Relaxed structures: Zr2TiGa2

Films of Zr2TiGa2 were cut with (100) or (101) faces. Each has the bulk's composition, and bare surfaces. Indices refer to the conventional cell of the ordered crystal (P4/mbm). The in-plane lattice was held at the bulk's, and all atoms relaxed.

The (101) surface of Zr2TiGa2 (P4/mbm), 11.6 Å film, spin-polarized, relaxed in r2SCAN:
35
Lattice="7.0621 0 0 0 8.023 0 0 0 24.0668" pbc="T T F"
Zr 5.679 2.228 6.704
Ga 2.669 6.201 6.697
Ti 7.051 7.121 7.197
Ga 4.402 7.93 7.319
Zr 1.058 4.312 7.706
Ga 0.954 1.519 8.041
Zr 4.876 5.204 8.109
Ti 3.573 2.21 8.677
Ga 6.162 3.031 9.216
Zr 2.283 7.41 9.306
Zr 5.851 0.243 9.706
Ga 2.671 4.594 9.869
Ti 0.002 5.357 10.375
Ga 4.436 6.161 10.772
Zr 1.296 2.43 10.912
Zr 4.762 3.384 11.502
Ga 0.877 7.687 11.636
Ti 3.531 0.447 12.033
Ga 6.185 1.23 12.431
Zr 2.3 5.533 12.565
Zr 5.766 6.487 13.154
Ga 2.626 2.756 13.294
Ti 7.06 3.56 13.692
Ga 4.391 4.323 14.197
Zr 1.212 0.651 14.36
Zr 4.779 1.507 14.761
Ga 0.9 5.886 14.851
Ti 3.489 6.707 15.39
Zr 2.186 3.713 15.957
Ga 6.108 7.397 16.026
Zr 6.004 4.605 16.36
Ga 2.66 0.987 16.748
Ti 0.011 1.795 16.87
Ga 4.393 2.715 17.369
Zr 1.383 6.689 17.363

The (101) surface of Zr2TiGa2 (P4/mbm), 11.6 Å film, spin-polarized, relaxed in PBEsol:
35
Lattice="7.0075 0 0 0 7.9453 0 0 0 24.0668" pbc="T T F"
Zr 5.647 2.135 6.815
Ga 2.591 6.116 6.843
Ga 4.387 7.775 7.428
Ti 0.01 6.82 7.523
Zr 1.05 4.098 7.686
Ga 0.972 1.377 8.082
Zr 4.823 5.055 8.164
Ti 3.528 2.168 8.734
Ga 6.126 2.972 9.296
Zr 2.272 7.281 9.402
Zr 5.824 0.236 9.752
Ga 2.637 4.513 9.876
Ti 0.008 5.378 10.228
Ga 4.425 6.087 10.797
Zr 1.315 2.384 10.907
Zr 4.697 3.361 11.525
Ga 0.877 7.587 11.678
Ti 3.504 0.443 12.033
Ga 6.131 1.243 12.388
Zr 2.311 5.469 12.541
Zr 5.693 6.447 13.16
Ga 2.583 2.744 13.27
Ti 7 3.452 13.838
Ga 4.37 4.318 14.191
Zr 1.184 0.649 14.315
Zr 4.735 1.549 14.665
Ga 0.882 5.859 14.77
Ti 3.479 6.662 15.332
Zr 2.185 3.776 15.903
Ga 6.035 7.454 15.985
Zr 5.957 4.732 16.381
Ti 6.998 2.011 16.544
Ga 2.621 1.055 16.639
Ga 4.416 2.714 17.224
Zr 1.36 6.696 17.251
